MnFeNi4O8 (F-43m)

The starting structure is that of Fe5ZnO8 (F-43m), with Zn replaced by Mn, and the Fe on one of its sites replaced by Ni.

VASP relaxed the atoms and the lattice in PBE+U, with PBE PAW potentials (O, Mn_pv, Fe_pv, Ni_pv), a 520 eV cutoff, Gaussian smearing of 0.05 eV, U = 3.9 eV on Mn d, U = 5.3 eV on Fe d, U = 6.2 eV on Ni d and 5×5×5 k-points along the computed cell's own vectors. r2SCAN was run once at that geometry, with no U, from the same starting spins. The spins are collinear and spin–orbit coupling is left out, so no moment has an orbital part. An atom's moment is the part within a sphere round it, so the atoms' moments needn't add up to the cell's. In a test, such moments on V to Ni lay typically 0.2 to 0.4 μB from measured ordered moments. In a test, a search of spin orders like the one below ended with antiparallel spins for three in four known antiferromagnets, and with parallel ones for seven in eight ferromagnets.

Computing times, on virtual CPUs of a shared Intel Xeon server
Method | k-points | Work | Runs | Total CPU time
PBE+U (VASP) | 5×5×5 | 1 cell of 14 atoms, relaxed | 12 | 2.5 h
r2SCAN (VASP) | 5×5×5 | 1 cell of 14 atoms, fixed geometry | 1 | 14 min
A total includes any relaxation, mostly from another method's geometry, and further runs for band edges, spin states, other properties or references, whose cells and meshes can differ.

In a metal, r2SCAN tends to overstate moments. The PBE+U formation energy is against the pure elements, each relaxed by the same method but with no U on Mn, Fe or Ni. It includes the fitted corrections of Wang et al. (2021) that the Materials Project uses: −0.687 eV for each O, −1.668 eV for each Mn, −2.256 eV for each Fe and −2.541 eV for each Ni. In a test on known compounds, such values lay typically 0.05 eV per atom from measured enthalpies, and over 0.18 in one case of ten. It doesn't show whether the crystal is stable against other compounds.

The crystal is cubic (F-43m). Its 14-atom cell in extended XYZ format, in Å:
14
Lattice="0 4.191 4.191 4.191 0 4.191 4.191 4.191 0" pbc="T T T"
O 7.385 5.188 5.188
O 7.385 7.385 7.385
O 5.188 7.385 5.188
O 5.188 5.188 7.385
O 5.292 5.292 3.09
O 5.292 3.09 5.292
O 3.09 3.09 3.09
O 3.09 5.292 5.292
Mn 4.191 4.191 4.191
Fe 6.287 6.287 6.287
Ni 3.147 3.147 1.044
Ni 1.044 1.044 1.044
Ni 3.147 1.044 3.147
Ni 1.044 3.147 3.147

Spin moments in μB, in the same order of atoms:
PBE+U: 0.11 0.11 0.11 0.11 −0.14 −0.14 −0.14 −0.14 3.89 4.23 1.68 1.68 1.68 1.68
r2SCAN: 0.25 0.25 0.25 0.25 0.02 0.02 0.02 0.02 3.61 3.96 1.46 1.46 1.46 1.46

Property | Method and value
Net spin moment of the 14-atom cell | PBE+U gives 15.00 μB, r2SCAN gives 15.00 μB
Formation energy | PBE+U gives −1.338 eV/atom
Volume | PBE+U gives 10.52 Å³ per atom

In PBE+U the state given has parallel spins, and no gap or one of under 0.1 eV. Its spins started with sizes of 5 μB on Mn, 5 μB on Fe and 3 μB on Ni. The crystal was first relaxed from a start with parallel spins, and two other patterns of signs were then tried at that geometry. The first state is the one given. The nearest other had antiparallel spins that don't cancel, with a net moment of 1.67 μB for this cell, and lay 24 meV per atom of Fe, Mn or Ni above it. An order that wasn't tried may lie lower. The relaxation kept the symmetry of the atoms and their starting spins. Any distortions of under 0.02 Å were then averaged out.